MnCr6Al5 (Cmmm)

MnCr6Al5 was derived from MnFe6Al5 (Cmmm) by replacing Fe by Cr.

Method
PBEsol: plane-wave DFT (VASP), gave the structure
MACE-MPA-0: machine-learned potential, relaxed for itself
SCAN+rVV10: meta-GGA DFT (VASP), at the PBEsol geometry

Computing times, on virtual CPUs of a shared Intel Xeon server
Method | k-points | One run
PBEsol (VASP) | 9×9×6 | not given
SCAN+rVV10 (VASP) | 9×9×6 | not given
MACE-MPA-0 | n/a | under 1 s on 1 CPU
PBEsol+DMFT (w2dynamics) | 8×6×8 | 13 min on 16 CPUs
One run is the wall time to compute the 12-atom cell from scratch, at fixed geometry with those k-points, plus any analysis of its bands, orbitals and charges, which differs between methods. DMFT's k-points and times are for primitive cells, which can have fewer atoms, and one run covers its bands and all the iterations of its loop.

The formation energy's elemental references include antiferromagnetic fcc Mn. SCAN+rVV10 is the meta-GGA SCAN with nonlocal correlation for dispersion forces. The density of states is a broadened average over interpolated bands, and can be 20% or more from the value at the Fermi level itself. The spins were started parallel, and another order may lie lower. A review of the runs doubts the density of states, spin moment per atom and formation energy from SCAN+rVV10 (VASP), as the run may have ended in a false, metastable or unconverged electronic or spin state.

Structure
Orthorhombic, Cmmm (No. 65), with a = 4.202 Å, b = 12.615 Å, c = 5.937 Å
Al 2d (0, 0, 1/2), 4i (0, 0.3334, 0), 4j (0, 0.3325, 1/2)
Mn 2a (0, 0, 0)
Cr 4l (0, 1/2, 0.244), 8n (0, 0.1639, 0.246)

Properties
Property | Method and value
Formation energy (eV/atom) | MACE-MPA-0 gives 0.005
Spin moment per atom (μB) | SCAN+rVV10 gives 1.43
Volume per atom (Å³) | MACE-MPA-0 gives 13.77
Bulk modulus (GPa) | MACE-MPA-0 gives 107
Density of states within 0.4 eV of E_F (states/eV per atom) | SCAN+rVV10 gives 0.39

r2SCAN-L in the program VASP has no result, as it failed a test of convergence. Dynamical mean-field theory (PBEsol+DMFT in w2dynamics; U = 4.5 eV and J = 0.7 eV on Cr d; U = 6 eV and J = 0.76 eV on Mn d) describes the paramagnet at 600 K. Such results depend on U and J. The paramagnet is a bad metal, in which d electrons of Cr scatter too strongly to form quasiparticles, so it has no mass enhancement. It has unscreened d moments of up to 2.5 μB.

Stability
At 0 K, MACE-MPA-0 finds no imaginary vibration at the zone centre. In PBEsol it is unstable against its elements.